Computed properties of SnSbSe (Pnna)

This crystal was modelled from GeAsSe (Pnna) by replacing Ge by Sn, then replacing As by Sb.

VASP relaxed the cell in r2SCAN+rVV10, with PBE PAW potentials (Se, Sn_d, Sb), a 450 eV cutoff, Gaussian smearing of 0.02 eV. That geometry also served for the hybrid HSE06 (VASP) and TASK (VASP). A copy was also relaxed with rev-vdW-DF2 (VASP).

Computing times, on virtual CPUs of a shared Intel Xeon server
Method | k-points | One run
r2SCAN+rVV10 (VASP) | 4×2×2 | 3.7 min on 16 CPUs
rev-vdW-DF2 (VASP) | 4×2×2 | 3.4 min on 8 CPUs
TASK (VASP) | 4×2×2 | 22 min on 8 CPUs
B1WC (VASP) | 2×1×1 | 3.8 min on 8 CPUs
HSE06 (VASP) | 2×1×1 | 3.7 min on 8 CPUs
One run is the wall time to compute the 24-atom cell from scratch, at fixed geometry with those k-points, plus any analysis of its bands, orbitals and charges, which differs between methods.

Spin-orbit coupling is left out of the properties listed below, though the crystal holds Sb. TASK is a meta-GGA for band gaps, whose exchange depends strongly on the kinetic energy density, with LDA correlation.

The crystal is orthorhombic, Pnna (No. 52), with a = 5.719 Å, b = 11.425 Å, c = 12.327 Å. Its sites are Sn 4c (1/4, 0, 0.2374), 4d (0.181, 1/4, 3/4); Sb 8e (0.418, 0.0924, 0.6112); Se 8e (0.411, 0.1548, 0.1079). Sn has 2 Sb at 2.83 to 2.86 and 2 Se at 2.55 to 2.58 Å.

Band gap (eV): r2SCAN+rVV10 gives 1.22, HSE06 gives 1.54, rev-vdW-DF2 gives 0.71, TASK gives 1.58
Formation energy (eV/atom): r2SCAN+rVV10 gives −0.203, rev-vdW-DF2 gives −0.145
Volume per atom (Å³): r2SCAN+rVV10 gives 33.56, rev-vdW-DF2 gives 33.41
Harmonic-mean electron mass (m_e): rev-vdW-DF2 gives 0.200
Harmonic-mean hole mass (m_e): r2SCAN+rVV10 gives 0.50

In r2SCAN+rVV10 the valence edge is mainly Sb p and Se p; the conduction edge is mainly Sn s, Se p and Sb p.